Relaxed structures: TiCo2

The amount of Cr in TiCo2 was varied, by putting it in place of one Co atom in cells of 24 and 6 atoms. In each cell the atoms and the lattice relaxed.

Cr substituting for Co in TiCo2 (Fd-3m), 6.25% Cr, relaxed in r2SCAN:
{"group": "R-3m", "cell": {"a": 9.365, "c": 11.327}, "sites": [["Co", "9d", 0, 0.5, 0.5], ["Co", "18f", 0, 0.2493, 0], ["Co", "18h", 0.0844, 0.1688, 0.6622], ["Cr", "3b", 0, 0, 0.5], ["Ti", "6c", 0, 0, 0.125], ["Ti", "18h", 0.0069, 0.5034, 0.8745]]}

Cr substituting for Co in TiCo2 (Fd-3m), 6.25% Cr, relaxed in PBEsol:
{"group": "R-3m", "cell": {"a": 9.319, "c": 11.299}, "sites": [["Co", "9d", 0, 0.5, 0.5], ["Co", "18f", 0, 0.2493, 0], ["Co", "18h", 0.0842, 0.1684, 0.6629], ["Cr", "3b", 0, 0, 0.5], ["Ti", "6c", 0, 0, 0.1251], ["Ti", "18h", 0.0062, 0.5031, 0.8747]]}

Cr substituting for Co in TiCo2 (Fd-3m), 6.25% Cr, relaxed in HSE06:
{"group": "R-3m", "cell": {"a": 9.37, "c": 11.172}, "sites": [["Co", "9d", 0, 0.5, 0.5], ["Co", "18f", 0, 0.249, 0], ["Co", "18h", 0.0849, 0.1698, 0.6578], ["Cr", "3b", 0, 0, 0.5], ["Ti", "6c", 0, 0, 0.1228], ["Ti", "18h", 0.0111, 0.5056, 0.8739]]}

Cr substituting for Co in TiCo2 (Fd-3m), 25% Cr, relaxed in r2SCAN:
{"group": "R-3m", "cell": {"a": 4.783, "c": 11.074}, "sites": [["Co", "9d", 0, 0.5, 0.5], ["Cr", "3a", 0, 0, 0], ["Ti", "6c", 0, 0, 0.3728]]}

Cr substituting for Co in TiCo2 (Fd-3m), 25% Cr, relaxed in PBEsol:
{"group": "R-3m", "cell": {"a": 4.745, "c": 11.09}, "sites": [["Co", "9d", 0, 0.5, 0.5], ["Cr", "3a", 0, 0, 0], ["Ti", "6c", 0, 0, 0.3731]]}

Cr substituting for Co in TiCo2 (Fd-3m), 25% Cr, relaxed in HSE06:
{"group": "R-3m", "cell": {"a": 4.811, "c": 10.821}, "sites": [["Co", "9d", 0, 0.5, 0.5], ["Cr", "3a", 0, 0, 0], ["Ti", "6c", 0, 0, 0.3736]]}
